Relaxed structures: HfTiSe4

In a sheet of HfTiSe4, a fraction x of the Se atoms was replaced by Te. Every composition used one cell of 6 atoms with 4 of these sites, and the atoms and the in-plane lattice relaxed.

A sheet of HfTiTeSe3, relaxed in PBE (VASP):
6
Lattice="3.6937 0 0 0 6.4341 0 0 0 16.2398" pbc="T T F"
Te 0 4.351 6.302
Se 1.847 1.022 6.641
Ti 0 0.03 8.163
Hf 1.847 3.18 8.217
Se 1.847 5.41 9.648
Se 0 2.093 9.747

A sheet of HfTiTe3Se, relaxed in PBE (VASP):
6
Lattice="3.8061 0 0 0 6.61 0 0 0 16.3785" pbc="T T F"
Te 0 4.478 6.337
Se 1.903 1.032 6.7
Ti 0 0.044 8.124
Hf 1.903 3.264 8.109
Te 1.903 5.541 9.895
Te 0 2.165 9.971

A sheet of HfTiTe4, relaxed in PBE (VASP):
6
Lattice="3.8563 0 0 0 6.7167 0 0 0 16.4478" pbc="T T F"
Te 0 4.537 6.442
Te 1.928 1.069 6.49
Ti 0 0 8.224
Hf 1.928 3.358 8.224
Te 0 2.179 10.006
Te 1.928 5.648 9.958
